Lu2TaNbSe8 (C2)

Lu2TaNbSe8 was modelled from LuNbO4 (C2/c) by replacing O by Se, then replacing 50% of the Nb by Ta in an ordered pattern.

How was it computed?
The geometry is from r2SCAN (500 eV cutoff) under symmetry constraints. Values from the hybrid HSE06, PBEsol and the machine-learned potential PET-OMat-S follow a separate relaxation.

Computing times, on virtual CPUs of a shared AMD EPYC server
Method | k-points | One run
r2SCAN | 5×5×6 | 2.9 min on 2 CPUs
PBEsol | 5×5×6 | 3.3 min on 1 CPU
r2SCAN+SOC | 5×5×6 | 4.1 min on 12 CPUs
HSE06 | 5×5×6 | 5.1 min on 16 CPUs
PET-OMat-S | n/a | under 1 s on 1 CPU
One run is the wall time to compute the 12-atom cell from scratch, at fixed geometry with those k-points, plus any analysis of its bands, orbitals and charges, which differs between methods.

The density of states is a broadened average over interpolated bands, and can be 20% or more from the value at the Fermi level itself.

Where are the atoms?
The crystal is monoclinic, C2 (No. 5), with a = 8.088 Å, b = 14.031 Å, c = 6.394 Å, β = 126.8°. Its sites are Se 4c (0.130, 0.2906, 0.866), 4c (0.131, 0.7091, 0.369), 4c (0.239, 0.0353, 0.009), 4c (0.260, 0.4657, 0.492); Ta 2b (0, 0.5839, 1/2); Nb 2a (0, 0.4146, 0); Lu 2b (0, 0.1291, 1/2), 2a (0, 0.8710, 0).

What is known of its stability?
At 0 K, r2SCAN finds no imaginary vibration at the zone centre.

What does the calculation predict?
Band gap (eV): r2SCAN gives 0.13, HSE06 gives 0.36, PBEsol gives 0.00
Formation energy (eV/atom): r2SCAN gives −1.228, HSE06 gives −1.194, PBEsol gives −1.042, PET-OMat-S gives −1.030
Volume per atom (Å³): r2SCAN gives 24.21, HSE06 gives 24.18, PBEsol gives 23.24, PET-OMat-S gives 24.46
Bulk modulus (GPa): PBEsol gives 70, PET-OMat-S gives 59
Density of states within 0.4 eV of E_F (states/eV per atom): PBEsol gives 0.15
Shear modulus (GPa): PBEsol gives 30, PET-OMat-S gives 25